Computed properties of Ag2AuVSe4 (P-42m)

This crystal was built from Au3VSe4 (P-43m) by replacing 66.7% of the Au by Ag in an ordered pattern.

HSE06: hybrid DFT (VASP), gave the structure
r2SCAN: meta-GGA DFT (VASP), relaxed for itself
AM05+U: plane-wave DFT (VASP; U = 3.1 eV on V d), relaxed for itself
SevenNet-l3i5: machine-learned potential, relaxed for itself

Computing times, on virtual CPUs of a shared Intel Xeon server
Method | k-points | One run
HSE06 (VASP) | 3×3×3 | not given
r2SCAN (VASP) | 4×4×4 | not given
AM05+U (VASP) | 4×4×4 | not given
SCAN+rVV10 (VASP) | 4×4×4 | not given
rSCAN (GPAW) | 4×4×4 | 2.3 min on 6 CPUs
TPSSh (VASP) | 2×2×2 | not given
SevenNet-l3i5 | n/a | under 1 s on 1 CPU
One run is the wall time to compute the 8-atom cell from scratch, at fixed geometry with those k-points, plus any analysis of its bands, orbitals and charges, which differs between methods. Semilocal runs correct the energies, forces and stresses of HSE06 (VASP) for a coarse k-mesh, and a single run's time leaves them out.

The HSE06 k-mesh is coarse, which can put its gap about 0.05 eV off.

Property | HSE06 | r2SCAN | AM05+U | SevenNet-l3i5
Band gap (eV) | 1.35 | 0.63 | 0.77 | n/a
Formation energy (eV/atom) | −0.407 | −0.358 | n/a | −0.339
Volume per atom (Å³) | 29.53 | 28.46 | 27.81 | 30.90
Bulk modulus (GPa) | n/a | n/a | n/a | 17
Harmonic-mean electron mass (m_e) | 1.505 | n/a | 1.718 | n/a
Harmonic-mean hole mass (m_e) | 0.54 | 0.54 | 0.51 | n/a

In HSE06 the gap is indirect. Local-orbital LDA in the program SIESTA disagrees on the band gap, giving 0.29 eV.

At 0 K, PBEsol in the program GPAW finds no imaginary vibration at the zone centre.

The crystal is tetragonal (P-42m). Its primitive cell in POSCAR format:
Ag2AuVSe4
1.0
6.2966 0 0
0 6.2966 0
0 0 5.9585
V Se Ag Au
1 4 2 1
Direct
0.5 0.5 0.5
0.2811 0.2811 0.2763
0.2811 0.7189 0.7237
0.7189 0.7189 0.2763
0.7189 0.2811 0.7237
0 0.5 0.5
0.5 0 0.5
0.5 0.5 0